Computed properties of GePb3 (P-4m2)

GePb3 was modelled from GeSi3 (P-4m2; itself made from Si by substitution) by replacing Si by Pb.

How was it computed?
PBE: plane-wave DFT (VASP), gave the structure
PET-MAD-S 1.6: machine-learned potential, relaxed for itself
r2SCAN: meta-GGA DFT (VASP), relaxed for itself
AM05: plane-wave DFT (Quantum ESPRESSO), relaxed for itself

Computing times, on virtual CPUs of a shared server
Method | k-points | One run
PBE (VASP) | 8×8×6 | not given
AM05 (Quantum ESPRESSO) | 8×8×6 | 2.2 min on 4 CPUs
r2SCAN (VASP) | 8×8×6 | not given
PET-MAD-S 1.6 | n/a | under 1 s on 1 CPU
One run is the wall time to compute the 4-atom cell from scratch, at fixed geometry with those k-points, plus any analysis of its bands, orbitals and charges, which differs between methods.

The density of states is a broadened average over interpolated bands, and can be 20% or more from the value at the Fermi level itself.

Where are the atoms?
{"space_group": "P-4m2 (No. 115)", "abc_angstrom": [4.72, 4.72, 6.917], "angles": [90, 90, 90], "sites": [["Pb", "1c", 0.5, 0.5, 0.5], ["Pb", "2g", 0.5, 0, 0.2262], ["Ge", "1a", 0, 0, 0]]}

What is known of its stability?
At 0 K, PBE finds a vibration that is very soft or unstable, though PBE in the program GPAW finds no imaginary vibration at the zone centre. In PBE it is unstable against its elements.

What does the calculation predict?
Formation energy (eV/atom): PBE gives 0.273, PET-MAD-S 1.6 gives 0.217, r2SCAN gives 0.234, AM05 gives 0.302
Volume per atom (Å³): PBE gives 38.53, PET-MAD-S 1.6 gives 36.63, r2SCAN gives 36.81, AM05 gives 36.53
Bulk modulus (GPa): PET-MAD-S 1.6 gives 37
Density of states at E_F (states/eV per atom): PBE gives 0.32, r2SCAN gives 0.24, AM05 gives 0.28
Shear modulus (GPa): PET-MAD-S 1.6 gives 14
Highest phonon at Γ (cm⁻¹): PBE gives 160, PET-MAD-S 1.6 gives 182

It has no band gap in PBE, and the states at the Fermi level are mainly Pb p.